Relaxed structures: YGa3

In YGa3 at 10 GPa, every Ga atom was replaced by Si, In or Pb. Each began in the structure of YGa3, and the atoms and the lattice relaxed at 10 GPa within its symmetry.

YGa3 (Pm-3m), at 10 GPa, relaxed in PBEsol (GPAW):
{"group": "Pm-3m", "cell": {"a": 4.066}, "sites": [["Ga", "3c", 0, 0.5, 0.5], ["Y", "1a", 0, 0, 0]]}

YGa3 (Pm-3m), at 10 GPa, relaxed in PBE (our DFT code):
{"group": "Pm-3m", "cell": {"a": 4.118}, "sites": [["Ga", "3c", 0, 0.5, 0.5], ["Y", "1a", 0, 0, 0]]}

YGa3 (Pm-3m), at 10 GPa, relaxed in r2SCAN+SOC (our DFT code):
{"group": "Pm-3m", "cell": {"a": 4.096}, "sites": [["Ga", "3c", 0, 0.5, 0.5], ["Y", "1a", 0, 0, 0]]}

YSi3 (Pm-3m), at 10 GPa, relaxed in PBEsol (GPAW):
{"group": "Pm-3m", "cell": {"a": 3.971}, "sites": [["Si", "3c", 0, 0.5, 0.5], ["Y", "1a", 0, 0, 0]]}

YSi3 (Pm-3m), at 10 GPa, relaxed in PBE (our DFT code):
{"group": "Pm-3m", "cell": {"a": 4.006}, "sites": [["Si", "3c", 0, 0.5, 0.5], ["Y", "1a", 0, 0, 0]]}

YSi3 (Pm-3m), at 10 GPa, relaxed in r2SCAN+SOC (our DFT code):
{"group": "Pm-3m", "cell": {"a": 4.003}, "sites": [["Si", "3c", 0, 0.5, 0.5], ["Y", "1a", 0, 0, 0]]}

YIn3 (Pm-3m), at 10 GPa, relaxed in PBEsol (GPAW):
{"group": "Pm-3m", "cell": {"a": 4.378}, "sites": [["In", "3c", 0, 0.5, 0.5], ["Y", "1a", 0, 0, 0]]}

YIn3 (Pm-3m), at 10 GPa, relaxed in PBE (our DFT code):
{"group": "Pm-3m", "cell": {"a": 4.45}, "sites": [["In", "3c", 0, 0.5, 0.5], ["Y", "1a", 0, 0, 0]]}

YIn3 (Pm-3m), at 10 GPa, relaxed in r2SCAN+SOC (our DFT code):
{"group": "Pm-3m", "cell": {"a": 4.427}, "sites": [["In", "3c", 0, 0.5, 0.5], ["Y", "1a", 0, 0, 0]]}

YPb3 (Pm-3m), at 10 GPa, relaxed in PBEsol (GPAW):
{"group": "Pm-3m", "cell": {"a": 4.595}, "sites": [["Pb", "3c", 0, 0.5, 0.5], ["Y", "1a", 0, 0, 0]]}

YPb3 (Pm-3m), at 10 GPa, relaxed in PBE (our DFT code):
{"group": "Pm-3m", "cell": {"a": 4.666}, "sites": [["Pb", "3c", 0, 0.5, 0.5], ["Y", "1a", 0, 0, 0]]}

YPb3 (Pm-3m), at 10 GPa, relaxed in r2SCAN+SOC (our DFT code):
{"group": "Pm-3m", "cell": {"a": 4.641}, "sites": [["Pb", "3c", 0, 0.5, 0.5], ["Y", "1a", 0, 0, 0]]}
